Relaxed structures: SnHfGe2

The amount of As in SnHfGe2 was varied, by putting it in place of one Ge atom (next to 3 Hf and 1 Sn) in cells of 28, 16 and 8 atoms. In each cell the atoms and the lattice relaxed.

As substituting for Ge (next to 3 Hf and 1 Sn) in SnHfGe2 (R3m), 7.14% As, relaxed in PBE:
{"group": "R3", "cell": {"a": 11.495, "c": 21.599}, "sites": [["As", "3a", 0, 0, 0.4065], ["Ge", "3a", 0, 0, 0.9103], ["Ge", "9b", 0.0481, 0.238, 0.5751], ["Ge", "9b", 0.051, 0.2417, 0.0806], ["Ge", "9b", 0.1376, 0.7157, 0.9086], ["Ge", "9b", 0.1441, 0.7168, 0.4135], ["Hf", "3a", 0, 0, 0.7861], ["Hf", "9b", 0.0471, 0.2335, 0.4511], ["Hf", "9b", 0.1442, 0.717, 0.7847], ["Sn", "3a", 0, 0, 0.2762], ["Sn", "9b", 0.0454, 0.2372, 0.9551], ["Sn", "9b", 0.1449, 0.7146, 0.288]]}

As substituting for Ge (next to 3 Hf and 1 Sn) in SnHfGe2 (R3m), 12.5% As, relaxed in PBE:
{"group": "R3m", "cell": {"a": 8.672, "c": 21.607}, "sites": [["As", "3a", 0, 0, 0.1167], ["Ge", "3a", 0, 0, 0.625], ["Ge", "9b", 0.1681, 0.3361, 0.4644], ["Ge", "9b", 0.1734, 0.3467, 0.9556], ["Hf", "3a", 0, 0, 0.5015], ["Hf", "9b", 0.172, 0.3441, 0.8318], ["Sn", "3a", 0, 0, 0.9861], ["Sn", "9b", 0.1681, 0.3363, 0.3385]]}

As substituting for Ge (next to 3 Hf and 1 Sn) in SnHfGe2 (R3m), 25% As, relaxed in PBE:
8
Lattice="2.1635 3.7473 0 -4.3271 0 0 2.1635 -1.2491 14.4949" pbc="T T T"
Ge 0 2.498 0.975
Hf 0 2.498 3.606
As -2.164 1.249 4.423
Sn 2.164 1.249 7.283
Ge 0 0 8.201
Hf 0 0 10.902
Ge 0 2.498 11.751
Sn 0 2.498 14.462
